Crystal record: BaYbMg4Bi4 (C2/m)

This crystal was built from SrYbMg4Bi4 (C2/m; itself made from YbMg2Bi2 by substitution) by replacing Sr by Ba.

PBEsol: plane-wave DFT (VASP), gave the structure
SevenNet-0: machine-learned potential, relaxed for itself

Computing times, on virtual CPUs of a shared server
Method | k-points | One run
PBEsol (VASP) | 7×7×4 | 1.9 min on 16 CPUs
SevenNet-0 | n/a | under 1 s on 1 CPU
One run is the wall time to compute the 10-atom cell from scratch, at fixed geometry with those k-points, plus any analysis of its bands, orbitals and charges, which differs between methods.

Spin-orbit coupling is left out of the properties listed below, though the crystal holds Bi. PBEsol: The 4f electrons are frozen in the core as in Yb2+, so there are no 4f levels or moments; without U the 4f levels lie too near the Fermi level. PBEsol (VASP): With the Yb_2 pseudopotential, volumes can be far from those in all-electron runs with the same functional: YbO's is 5% smaller and YbF2's over 10% smaller, while YbS's is 4% larger.

Property | PBEsol | SevenNet-0
Band gap (eV) | 0.34 | n/a
Formation energy (eV/atom) | −0.595 | −0.569
Volume per atom (Å³) | 31.27 | 33.00
Bulk modulus (GPa) | n/a | 29
Harmonic-mean electron mass (m_e) | 0.029 | n/a
Harmonic-mean hole mass (m_e) | 0.07 | n/a

In PBEsol the gap is direct; the valence edge is mainly Bi p; the conduction edge is mainly Bi s and Yb s.

At 0 K, SevenNet-0 finds no imaginary vibration in a supercell of 20 atoms.

data_BaYbMg4Bi4
_symmetry_space_group_name_H-M 'C2/m'
_symmetry_Int_Tables_number 12
_cell_length_a 17.776
_cell_length_b 4.802
_cell_length_c 8.278
_cell_angle_alpha 90
_cell_angle_beta 117.75
_cell_angle_gamma 90
loop_
_atom_site_label
_atom_site_fract_x
_atom_site_fract_y
_atom_site_fract_z
Mg1 0.3146 0 0.649
Mg2 0.8109 0 0.1422
Ba1 0 0 0
Yb1 0 0.5 0.5
Bi1 0.1239 0 0.4675
Bi2 0.3757 0 0.0541